Relaxed structures: MgZnSe2

One point defect at a time was put into MgZnSe2: Mg vacancy; Mg interstitial; Se interstitial. The perfect cell has 28 atoms. Its lattice was held, and the atoms relaxed.

A neutral Mg vacancy in MgZnSe2 (R-3m), 28-atom cell, relaxed in r2SCAN:
{"group": "R-3", "cell": {"a": 10.102, "c": 18.693}, "sites": [["Mg", "18f", 0.0522, 0.2441, 0.168], ["Se", "6c", 0, 0, 0.2514], ["Se", "18f", 0.0431, 0.2425, 0.41], ["Se", "18f", 0.0456, 0.2349, 0.9175], ["Zn", "3a", 0, 0, 0], ["Zn", "18f", 0.041, 0.2362, 0.6654]]}

A neutral Mg vacancy in MgZnSe2 (R-3m), 28-atom cell, relaxed in PBEsol:
{"group": "R-3", "cell": {"a": 10.038, "c": 18.588}, "sites": [["Mg", "18f", 0.0525, 0.8081, 0.6682], ["Se", "6c", 0, 0, 0.2481], ["Se", "18f", 0.0424, 0.8012, 0.9094], ["Se", "18f", 0.0466, 0.8117, 0.4183], ["Zn", "3b", 0, 0, 0.5], ["Zn", "18f", 0.0418, 0.8047, 0.166]]}

A neutral Mg interstitial in MgZnSe2 (R-3m), 28-atom cell, relaxed in r2SCAN:
29
Lattice="5.7273 1.1022 6.2311 -3.8182 4.4088 6.2311 -1.9091 -5.5111 6.2311" pbc="T T T"
Se 0.064 0.006 4.774
Zn 0.188 -2.225 6.221
Zn -1.896 0.906 6.231
Zn 1.995 1.113 6.253
Se 2.122 -1.114 7.705
Se -3.616 2.25 7.719
Se -1.716 -1.146 7.775
Se 0.153 2.036 7.838
Se 3.916 2.159 7.765
Se 0.002 -4.3 7.87
Mg 2.148 -3.305 9.26
Mg 0.178 -0.117 9.288
Mg 3.96 -0.005 9.347
Mg 1.915 3.271 9.301
Mg -1.876 -3.314 9.442
Mg -3.561 0.042 9.396
Mg -1.82 3.444 9.411
Se -3.873 -2.272 10.771
Se 0.259 -2.301 10.835
Se 4.029 -2.204 10.934
Se 1.996 1.076 10.939
Se -1.773 1.292 10.852
Se 0.104 4.467 10.941
Zn -0.898 -0.569 12.129
Zn 3.787 -4.334 12.444
Mg 2.148 -1.157 12.478
Zn 0.245 2.384 12.466
Zn -2.77 -1.67 12.799
Se 0.315 0.076 14.103

A neutral Mg interstitial in MgZnSe2 (R-3m), 28-atom cell, relaxed in PBEsol:
29
Lattice="5.6907 1.0952 6.1959 -3.7938 4.3807 6.1959 -1.8969 -5.4759 6.1959" pbc="T T T"
Se 0.066 0.005 4.757
Zn 0.19 -2.189 6.187
Zn -1.876 0.91 6.196
Zn 1.995 1.083 6.217
Se -1.695 -1.141 7.72
Se 2.108 -1.101 7.656
Se 3.887 2.147 7.717
Se -3.578 2.25 7.657
Se 0.018 -4.242 7.813
Se 0.152 2.011 7.777
Mg 2.149 -3.281 9.218
Mg 1.887 3.247 9.242
Mg 0.174 -0.126 9.263
Mg 3.938 -0.002 9.294
Mg -3.513 0.064 9.329
Mg -1.875 -3.298 9.381
Mg -1.8 3.433 9.356
Se -3.853 -2.233 10.689
Se 0.241 -2.314 10.79
Se -1.748 1.286 10.816
Se 4.019 -2.19 10.872
Se 1.982 1.078 10.879
Se 0.108 4.441 10.894
Zn -0.916 -0.599 12.069
Zn 3.773 -4.293 12.372
Mg 2.13 -1.149 12.395
Zn 0.239 2.338 12.398
Zn -2.826 -1.693 12.75
Se 0.316 0.081 14.011

A neutral Se interstitial in MgZnSe2 (R-3m), 28-atom cell, relaxed in r2SCAN:
29
Lattice="5.7273 1.1022 6.2311 -3.8182 4.4088 6.2311 -1.9091 -5.5111 6.2311" pbc="T T T"
Se -1.585 -3.351 4.736
Se -0.069 -0.117 4.77
Zn 2.122 0.852 6.238
Zn -1.845 1.323 6.218
Zn 0.057 -2.203 6.285
Se 1.985 -1.042 7.699
Se 3.869 2.163 7.744
Se -3.835 2.258 7.74
Se 0.07 -4.281 7.905
Se -1.802 -1.134 7.893
Se -0.227 2.269 7.971
Mg -2.033 -3.388 9.345
Mg 2.173 -3.391 9.301
Mg 0.109 0.218 9.334
Mg 1.919 3.351 9.286
Mg 3.852 -0.053 9.417
Mg -3.649 0.074 9.35
Mg -2.008 3.373 9.438
Se 1.081 -1.62 10.8
Se 0.027 4.462 10.902
Se -3.905 -2.094 10.96
Se -1.744 1.111 11.043
Se 2.123 1.371 10.953
Se -0.798 -2.676 11.506
Zn 0.182 2.195 12.388
Zn -2.071 -0.826 12.584
Zn 2.115 -1.08 12.916
Se 0.106 0.023 13.96
Zn -0.037 0.007 18.6

A neutral Se interstitial in MgZnSe2 (R-3m), 28-atom cell, relaxed in PBEsol:
29
Lattice="5.6907 1.0952 6.1959 -3.7938 4.3807 6.1959 -1.8969 -5.4759 6.1959" pbc="T T T"
Se -1.588 -3.326 4.732
Se -0.074 -0.102 4.772
Zn 2.067 0.832 6.179
Zn -1.827 1.292 6.208
Zn 0.076 -2.2 6.25
Se 1.977 -1.06 7.649
Se 3.824 2.13 7.679
Se -3.806 2.247 7.69
Se 0.04 -4.262 7.849
Se -1.77 -1.097 7.827
Se -0.216 2.279 7.91
Mg 2.163 -3.4 9.238
Mg 1.923 3.332 9.231
Mg -2.052 -3.351 9.28
Mg -3.627 0.072 9.295
Mg 0.121 0.237 9.289
Mg 3.819 -0.057 9.366
Mg -2.001 3.355 9.398
Se 1.09 -1.616 10.725
Se -3.88 -2.076 10.912
Se 2.112 1.351 10.912
Se 0.036 4.418 10.854
Se -1.744 1.116 10.982
Se -0.816 -2.649 11.433
Zn 0.167 2.2 12.323
Zn -2.043 -0.809 12.534
Zn 2.141 -1.084 12.822
Se 0.12 0.027 13.847
Zn -0.025 0.01 18.532
